MnSeO5 (C2/c)

The starting structure is Materials Project mp-1103909.

Method
VASP relaxed the atoms and the lattice in PBE+U, with PBE PAW potentials (O, Mn_pv, Se), a 520 eV cutoff, Gaussian smearing of 0.05 eV, U = 3.9 eV on Mn d and 5×5×4 k-points along the computed cell's own vectors. r2SCAN was run once at that geometry, with no U, from the same starting spins. The spins are collinear and spin–orbit coupling is left out, so no moment has an orbital part. An atom's moment is the part within a sphere round it, so the atoms' moments needn't add up to the cell's. In a test, such moments on V to Ni lay typically 0.2 to 0.4 μB from measured ordered moments. In a test, a search of spin orders like the one below ended with antiparallel spins for three in four known antiferromagnets, and with parallel ones for seven in eight ferromagnets.

Computing times, on virtual CPUs of a shared Intel Xeon server
Method | k-points | Work | Runs | Total CPU time
PBE+U (VASP) | 5×5×4 | 1 cell of 14 atoms, relaxed | 8 | 4.5 h
r2SCAN (VASP) | 5×5×4 | 1 cell of 14 atoms, fixed geometry | 1 | 27 min
A total includes any relaxation, mostly from another method's geometry, and further runs for band edges, spin states, other properties or references, whose cells and meshes can differ.

A machine-learned potential finds that the relaxed structure, once disturbed, distorts and gains about 6 meV per atom or more. In a metal, r2SCAN tends to overstate moments. The PBE+U formation energy is against the pure elements, each relaxed by the same method but with no U on Mn. It includes the fitted corrections of Wang et al. (2021) that the Materials Project uses: −0.687 eV for each O and −1.668 eV for each Mn. In a test on known compounds, such values lay typically 0.05 eV per atom from measured enthalpies, and over 0.18 in one case of ten. It doesn't show whether the crystal is stable against other compounds.

Results
Property | Method and value
Net spin moment of the 14-atom cell | PBE+U gives 6.00 μB, r2SCAN gives 6.00 μB
Formation energy | PBE+U gives −1.257 eV/atom
Volume | PBE+U gives 13.34 Å³ per atom

In PBE+U the state given has antiparallel spins that don't cancel, and no gap or one of under 0.1 eV. Its spins started with sizes of 5 μB on Mn. The crystal was first relaxed from a start with parallel spins, and two other patterns of signs were then tried at that geometry. The first state is the one given. The nearest other had antiparallel spins that cancel, and lay 35 meV per atom of Mn above it. An order that wasn't tried may lie lower. The relaxation kept the symmetry of the atoms and their starting spins. Any distortions of under 0.02 Å were then averaged out.

Structure
The crystal is monoclinic (C2/c). Its 14-atom cell in fractional coordinates:
a, b, c = 5.485, 5.485, 6.997 Å; α, β, γ = 104.89°, 104.89°, 102.98°
O 0.1778 0.6065 0.8826
O 0.3935 0.8222 0.6174
O 0.8222 0.3935 0.1174
O 0.6065 0.1778 0.3826
O 0.8741 0.7486 0.5742
O 0.2514 0.1259 0.9258
O 0.1259 0.2514 0.4258
O 0.7486 0.8741 0.0742
O 0.569 0.431 0.75
O 0.431 0.569 0.25
Mn 0.5 0.5 0.5
Mn 0.5 0.5 0
Se 0.1771 0.8229 0.75
Se 0.8229 0.1771 0.25

Spin moments in μB, in the same order of atoms:
PBE+U: −0.05 −0.05 −0.05 −0.05 −0.04 −0.04 −0.04 −0.04 −0.35 −0.35 3.52 3.52 0.03 0.03
r2SCAN: −0.02 −0.02 −0.02 −0.02 −0.01 −0.01 −0.01 −0.01 −0.19 −0.19 3.16 3.16 0.03 0.03